Relaxed structures: FeGa

In FeGa, every Fe atom was replaced by Mn, Co, Pd or Os. Each began in the structure of FeGa, and the atoms and the lattice relaxed within its symmetry.

FeGa (Pm-3m), spin-polarized, relaxed in WC (GPAW):
{"group": "Pm-3m", "cell": {"a": 2.873}, "sites": [["Fe", "1a", 0, 0, 0], ["Ga", "1b", 0.5, 0.5, 0.5]]}

FeGa (Pm-3m), spin-polarized, relaxed in MS-PBEl (VASP):
{"group": "Pm-3m", "cell": {"a": 2.925}, "sites": [["Fe", "1a", 0, 0, 0], ["Ga", "1b", 0.5, 0.5, 0.5]]}

FeGa (Pm-3m), spin-polarized, relaxed in r2SCAN+rVV10 (VASP):
{"group": "Pm-3m", "cell": {"a": 2.928}, "sites": [["Fe", "1a", 0, 0, 0], ["Ga", "1b", 0.5, 0.5, 0.5]]}

FeGa (Pm-3m), spin-polarized, relaxed in HISS (our DFT code):
{"group": "Pm-3m", "cell": {"a": 3.051}, "sites": [["Fe", "1a", 0, 0, 0], ["Ga", "1b", 0.5, 0.5, 0.5]]}

MnGa (Pm-3m), spin-polarized, unstable to distortion according to a learned potential, relaxed in r2SCAN (our DFT code):
{"group": "Pm-3m", "cell": {"a": 3.054}, "sites": [["Ga", "1b", 0.5, 0.5, 0.5], ["Mn", "1a", 0, 0, 0]]}

MnGa (Pm-3m), spin-polarized, unstable to distortion according to a learned potential, relaxed in PBEsol (VASP):
{"group": "Pm-3m", "cell": {"a": 2.911}, "sites": [["Ga", "1b", 0.5, 0.5, 0.5], ["Mn", "1a", 0, 0, 0]]}

MnGa (Pm-3m), spin-polarized, unstable to distortion according to a learned potential, relaxed in WC (GPAW):
{"group": "Pm-3m", "cell": {"a": 2.926}, "sites": [["Ga", "1b", 0.5, 0.5, 0.5], ["Mn", "1a", 0, 0, 0]]}

MnGa (Pm-3m), spin-polarized, unstable to distortion according to a learned potential, relaxed in MS-PBEl (VASP):
{"group": "Pm-3m", "cell": {"a": 3.047}, "sites": [["Ga", "1b", 0.5, 0.5, 0.5], ["Mn", "1a", 0, 0, 0]]}

MnGa (Pm-3m), spin-polarized, unstable to distortion according to a learned potential, relaxed in r2SCAN+rVV10 (VASP):
{"group": "Pm-3m", "cell": {"a": 3.045}, "sites": [["Ga", "1b", 0.5, 0.5, 0.5], ["Mn", "1a", 0, 0, 0]]}

MnGa (Pm-3m), spin-polarized, unstable to distortion according to a learned potential, relaxed in HSE06 (our DFT code):
{"group": "Pm-3m", "cell": {"a": 3.197}, "sites": [["Ga", "1b", 0.5, 0.5, 0.5], ["Mn", "1a", 0, 0, 0]]}

PdGa (Pm-3m), relaxed in WC (GPAW):
{"group": "Pm-3m", "cell": {"a": 3.073}, "sites": [["Ga", "1b", 0.5, 0.5, 0.5], ["Pd", "1a", 0, 0, 0]]}

PdGa (Pm-3m), relaxed in MS-PBEl (VASP):
{"group": "Pm-3m", "cell": {"a": 3.076}, "sites": [["Ga", "1b", 0.5, 0.5, 0.5], ["Pd", "1a", 0, 0, 0]]}

PdGa (Pm-3m), relaxed in HISS (our DFT code):
{"group": "Pm-3m", "cell": {"a": 3.067}, "sites": [["Ga", "1b", 0.5, 0.5, 0.5], ["Pd", "1a", 0, 0, 0]]}

OsGa (Pm-3m), relaxed in r2SCAN (our DFT code):
{"group": "Pm-3m", "cell": {"a": 3.018}, "sites": [["Ga", "1b", 0.5, 0.5, 0.5], ["Os", "1a", 0, 0, 0]]}

OsGa (Pm-3m), relaxed in PBEsol (VASP):
{"group": "Pm-3m", "cell": {"a": 3.014}, "sites": [["Ga", "1b", 0.5, 0.5, 0.5], ["Os", "1a", 0, 0, 0]]}

OsGa (Pm-3m), relaxed in WC (GPAW):
{"group": "Pm-3m", "cell": {"a": 3.024}, "sites": [["Ga", "1b", 0.5, 0.5, 0.5], ["Os", "1a", 0, 0, 0]]}

OsGa (Pm-3m), relaxed in MS-PBEl (VASP):
{"group": "Pm-3m", "cell": {"a": 3.014}, "sites": [["Ga", "1b", 0.5, 0.5, 0.5], ["Os", "1a", 0, 0, 0]]}

OsGa (Pm-3m), relaxed in r2SCAN+rVV10 (VASP):
{"group": "Pm-3m", "cell": {"a": 3.014}, "sites": [["Ga", "1b", 0.5, 0.5, 0.5], ["Os", "1a", 0, 0, 0]]}

OsGa (Pm-3m), relaxed in HISS (our DFT code):
{"group": "Pm-3m", "cell": {"a": 3.001}, "sites": [["Ga", "1b", 0.5, 0.5, 0.5], ["Os", "1a", 0, 0, 0]]}

OsGa (Pm-3m), relaxed in HSE06 (our DFT code):
{"group": "Pm-3m", "cell": {"a": 3.015}, "sites": [["Ga", "1b", 0.5, 0.5, 0.5], ["Os", "1a", 0, 0, 0]]}

OsGa (Pm-3m), held on the lattice of FeGa, relaxed in r2SCAN (our DFT code):
{"group": "Pm-3m", "cell": {"a": 2.939}, "sites": [["Ga", "1b", 0.5, 0.5, 0.5], ["Os", "1a", 0, 0, 0]]}

OsGa (Pm-3m), held on the lattice of FeGa, relaxed in PBEsol (VASP):
{"group": "Pm-3m", "cell": {"a": 2.856}, "sites": [["Ga", "1b", 0.5, 0.5, 0.5], ["Os", "1a", 0, 0, 0]]}

OsGa (Pm-3m), held on the lattice of FeGa, relaxed in WC (GPAW):
{"group": "Pm-3m", "cell": {"a": 2.873}, "sites": [["Ga", "1b", 0.5, 0.5, 0.5], ["Os", "1a", 0, 0, 0]]}

OsGa (Pm-3m), held on the lattice of FeGa, relaxed in MS-PBEl (VASP):
{"group": "Pm-3m", "cell": {"a": 2.925}, "sites": [["Ga", "1b", 0.5, 0.5, 0.5], ["Os", "1a", 0, 0, 0]]}

OsGa (Pm-3m), held on the lattice of FeGa, relaxed in r2SCAN+rVV10 (VASP):
{"group": "Pm-3m", "cell": {"a": 2.928}, "sites": [["Ga", "1b", 0.5, 0.5, 0.5], ["Os", "1a", 0, 0, 0]]}

OsGa (Pm-3m), held on the lattice of FeGa, relaxed in HISS (our DFT code):
{"group": "Pm-3m", "cell": {"a": 3.051}, "sites": [["Ga", "1b", 0.5, 0.5, 0.5], ["Os", "1a", 0, 0, 0]]}

OsGa (Pm-3m), held on the lattice of FeGa, relaxed in HSE06 (our DFT code):
{"group": "Pm-3m", "cell": {"a": 3.026}, "sites": [["Ga", "1b", 0.5, 0.5, 0.5], ["Os", "1a", 0, 0, 0]]}
